Relaxed structures: CrTiCN

In CrTiCN, every Ti atom was replaced by Zr, Mo or Hf. Each began in the structure of CrTiCN, and the atoms and the lattice relaxed within its symmetry.

CrTiCN (Cm), spin-polarized, relaxed in r2SCAN (VASP):
{"group": "Cm", "cell": {"a": 5.169, "b": 3.02, "c": 5.132, "beta": 109.98}, "sites": [["C", "2a", 0.2479, 0, 0.7463], ["Cr", "2a", 0.0013, 0.5, 0.506], ["N", "2a", 0.2499, 0.5, 0.2503], ["Ti", "2a", 0.0009, 0, 0.9973]]}

CrZrCN (Cm), spin-polarized, relaxed in PBE (SIESTA):
{"group": "Cm", "cell": {"a": 5.456, "b": 3.193, "c": 5.288, "beta": 110.45}, "sites": [["C", "2a", 0.259, 0.5, 0.2746], ["Cr", "2a", 0.4959, 0, 0.4902], ["N", "2a", 0.2453, 0, 0.7343], ["Zr", "2a", 0.4997, 0.5, 0.0009]]}

CrMoCN (Cm), relaxed in PBE (SIESTA):
{"group": "Cm", "cell": {"a": 5.562, "b": 2.885, "c": 5.445, "beta": 116.08}, "sites": [["C", "2a", 0.2212, 0, 0.7147], ["Cr", "2a", 0.4646, 0, 0.5568], ["Mo", "2a", 0.0131, 0, 0.9923], ["N", "2a", 0.301, 0.5, 0.2362]]}

CrHfCN (Pm), held on the lattice of CrTiCN, spin-polarized, relaxed in PBEsol (VASP):
{"group": "Pm", "cell": {"a": 5.044, "b": 2.991, "c": 5.063, "beta": 109.97}, "sites": [["C", "1a", 0.7216, 0, 0.2401], ["C", "1b", 0.7209, 0.5, 0.7398], ["Cr", "1a", 0.5083, 0, 0.5026], ["Cr", "1b", 0.5083, 0.5, 0.004], ["Hf", "1a", 0.9995, 0, 0.9998], ["Hf", "1b", 0.0001, 0.5, 0.5002], ["N", "1a", 0.2709, 0, 0.757], ["N", "1b", 0.2704, 0.5, 0.2566]]}

CrHfCN (Pm), held on the lattice of CrTiCN, spin-polarized, relaxed in PBE (SIESTA):
{"group": "Pm", "cell": {"a": 5.118, "b": 3.028, "c": 5.145, "beta": 109.99}, "sites": [["C", "1a", 0.7237, 0, 0.2407], ["C", "1b", 0.7234, 0.5, 0.7405], ["Cr", "1a", 0.5088, 0, 0.503], ["Cr", "1b", 0.5088, 0.5, 0.0035], ["Hf", "1a", 0.9987, 0, 0.9999], ["Hf", "1b", 0.999, 0.5, 0.5], ["N", "1a", 0.2689, 0, 0.7563], ["N", "1b", 0.2687, 0.5, 0.2561]]}
